Crystal record: KGeO3 (P4mm)

This crystal was built from KSnO3 (P4mm; itself made from KTiO3 by substitution) by replacing Sn by Ge.

How was it computed?
Structure relaxed by r2SCAN in our DFT code. Relaxed separately: the hybrid HSE06 (our DFT code).

Computing times, on virtual CPUs of a shared AMD EPYC server
Method | k-points | One run
r2SCAN (our DFT code) | 10×10×6 | 44 s on 1 CPU
r2SCAN (VASP) | 10×10×6 | not given
r2SCAN (our DFT code, second run) | 10×10×6 | 23 s on 1 CPU
r2SCAN-L (VASP) | 10×10×6 | not given
HSE06 (our DFT code) | 8×8×5 | 68 s on 2 CPUs
One run is the wall time to compute the 5-atom cell from scratch, at fixed geometry with those k-points, plus any analysis of its bands, orbitals and charges, which differs between methods.

The plasma energy is the unscreened one, from the bands' slopes on the Fermi surface, which was sampled on a fine grid of its own, and not on the k-mesh. It is not the plasmon's energy, which is shifted by transitions between bands. Among metals that have been measured, Drude fits to optical data mostly come within 10% of such values for simple and noble metals. They are up to about 40% lower for transition metals and their compounds, and lower still for strongly correlated ones. The mean over directions is a root mean square, and can be far from the value in any one direction: here the values in the basal plane and along c differ by a factor of up to 8.4. In so anisotropic a metal, the value for the direction that conducts least is rough, and can be off twofold or more. The product ρλ of resistivity and mean free path follows from the Fermi surface alone, which was sampled on a fine grid of its own, and not on the k-mesh. It assumes one mean free path λ for all electrons, and gives neither ρ nor λ by itself. The smaller it is, the less resistivity a thin film's or wire's surfaces add. As a guide to real films it is rough: among metals that have been measured, fits to resistivity against thickness match it for some, and are larger for most, at times tenfold. The mean over directions is a harmonic one, and can be far from the value in any one direction: here the values in the basal plane and along c differ by a factor of up to 8.3. HSE06 tends to make a metal's bands too wide and its moments too large, so a GGA is often nearer to measurement.

Where are the atoms?
The crystal is tetragonal (P4mm). Its primitive cell in fractional coordinates:
a, b, c = 3.465, 3.465, 5.824 Å; α, β, γ = 90°, 90°, 90°
O 0.5 0 0.6086
O 0 0.5 0.6086
O 0 0 0.1953
K 0.5 0.5 0.9964
Ge 0 0 0.4886

What does the calculation predict?
Property | r2SCAN | HSE06
Formation energy (eV/atom) | −1.419 | −1.180
Volume per atom (Å³) | 13.99 | 14.14
Drude plasma energy (mean over directions), in eV | 2.58 | n/a
Resistivity times mean free path, ρλ (mean over directions), in 10⁻¹⁶ Ω m² | 20.8 | n/a

It has no band gap in r2SCAN, and the states at the Fermi level are mainly O p. It has none in HSE06 either.

What is known of its stability?
At 0 K, PBEsol in our DFT code finds it unstable against strain, though HSE06 finds no imaginary vibration at the zone centre.